Relaxed structures: GaAl2NP2

Biaxial strain was applied to GaAl2NP2 in the (0001) plane. Positive strain is tensile. Indices refer to the conventional cell of the ordered crystal (P3m1). The atoms and the rest of the lattice relaxed, so that the only stress is the imposed one.

GaAl2NP2 (P3m1), relaxed in r2SCAN (VASP):
{"group": "P3m1", "cell": {"a": 3.606, "c": 9.008}, "sites": [["Al", "1b", "1/3", "2/3", 0.9711], ["Al", "1c", "2/3", "1/3", 0.3343], ["Ga", "1a", 0, 0, 0.6986], ["N", "1a", 0, 0, 0.9181], ["P", "1b", "1/3", "2/3", 0.2321], ["P", "1c", "2/3", "1/3", 0.5957]]}

GaAl2NP2 (P3m1), -0.75% biaxial strain in the (0001) plane, relaxed in r2SCAN (VASP):
{"group": "P3m1", "cell": {"a": 3.579, "c": 9.039}, "sites": [["Al", "1b", "1/3", "2/3", 0.9712], ["Al", "1c", "2/3", "1/3", 0.3349], ["Ga", "1a", 0, 0, 0.6994], ["N", "1a", 0, 0, 0.9181], ["P", "1b", "1/3", "2/3", 0.2313], ["P", "1c", "2/3", "1/3", 0.5952]]}

GaAl2NP2 (P3m1), -0.75% biaxial strain in the (0001) plane, relaxed in PBEsol (VASP):
{"group": "P3m1", "cell": {"a": 3.573, "c": 9.052}, "sites": [["Al", "1b", "1/3", "2/3", 0.9701], ["Al", "1c", "2/3", "1/3", 0.3356], ["Ga", "1a", 0, 0, 0.7004], ["N", "1a", 0, 0, 0.9181], ["P", "1b", "1/3", "2/3", 0.2302], ["P", "1c", "2/3", "1/3", 0.5956]]}

GaAl2NP2 (P3m1), -1.5% biaxial strain in the (0001) plane, relaxed in r2SCAN (VASP):
{"group": "P3m1", "cell": {"a": 3.552, "c": 9.07}, "sites": [["Al", "1b", "1/3", "2/3", 0.9713], ["Al", "1c", "2/3", "1/3", 0.3355], ["Ga", "1a", 0, 0, 0.7001], ["N", "1a", 0, 0, 0.918], ["P", "1b", "1/3", "2/3", 0.2304], ["P", "1c", "2/3", "1/3", 0.5947]]}

GaAl2NP2 (P3m1), -1.5% biaxial strain in the (0001) plane, relaxed in PBEsol (VASP):
{"group": "P3m1", "cell": {"a": 3.546, "c": 9.086}, "sites": [["Al", "1b", "1/3", "2/3", 0.9702], ["Al", "1c", "2/3", "1/3", 0.3362], ["Ga", "1a", 0, 0, 0.7012], ["N", "1a", 0, 0, 0.918], ["P", "1b", "1/3", "2/3", 0.2293], ["P", "1c", "2/3", "1/3", 0.5951]]}

GaAl2NP2 (P3m1), -2.25% biaxial strain in the (0001) plane, relaxed in r2SCAN (VASP):
{"group": "P3m1", "cell": {"a": 3.525, "c": 9.1}, "sites": [["Al", "1b", "1/3", "2/3", 0.9715], ["Al", "1c", "2/3", "1/3", 0.3361], ["Ga", "1a", 0, 0, 0.7006], ["N", "1a", 0, 0, 0.9179], ["P", "1b", "1/3", "2/3", 0.2297], ["P", "1c", "2/3", "1/3", 0.5942]]}

GaAl2NP2 (P3m1), -2.25% biaxial strain in the (0001) plane, relaxed in PBEsol (VASP):
{"group": "P3m1", "cell": {"a": 3.519, "c": 9.119}, "sites": [["Al", "1b", "1/3", "2/3", 0.9704], ["Al", "1c", "2/3", "1/3", 0.3368], ["Ga", "1a", 0, 0, 0.7019], ["N", "1a", 0, 0, 0.9179], ["P", "1b", "1/3", "2/3", 0.2284], ["P", "1c", "2/3", "1/3", 0.5946]]}

GaAl2NP2 (P3m1), -2.25% biaxial strain in the (0001) plane, other dimensions held, relaxed in r2SCAN (VASP):
{"group": "P3m1", "cell": {"a": 3.525, "c": 9.008}, "sites": [["Al", "1b", "1/3", "2/3", 0.9711], ["Al", "1c", "2/3", "1/3", 0.3357], ["Ga", "1a", 0, 0, 0.7004], ["N", "1a", 0, 0, 0.9186], ["P", "1b", "1/3", "2/3", 0.2298], ["P", "1c", "2/3", "1/3", 0.5944]]}

GaAl2NP2 (P3m1), -2.25% biaxial strain in the (0001) plane, other dimensions held, relaxed in PBEsol (VASP):
{"group": "P3m1", "cell": {"a": 3.519, "c": 9.016}, "sites": [["Al", "1b", "1/3", "2/3", 0.97], ["Al", "1c", "2/3", "1/3", 0.3363], ["Ga", "1a", 0, 0, 0.7015], ["N", "1a", 0, 0, 0.9187], ["P", "1b", "1/3", "2/3", 0.2287], ["P", "1c", "2/3", "1/3", 0.5948]]}
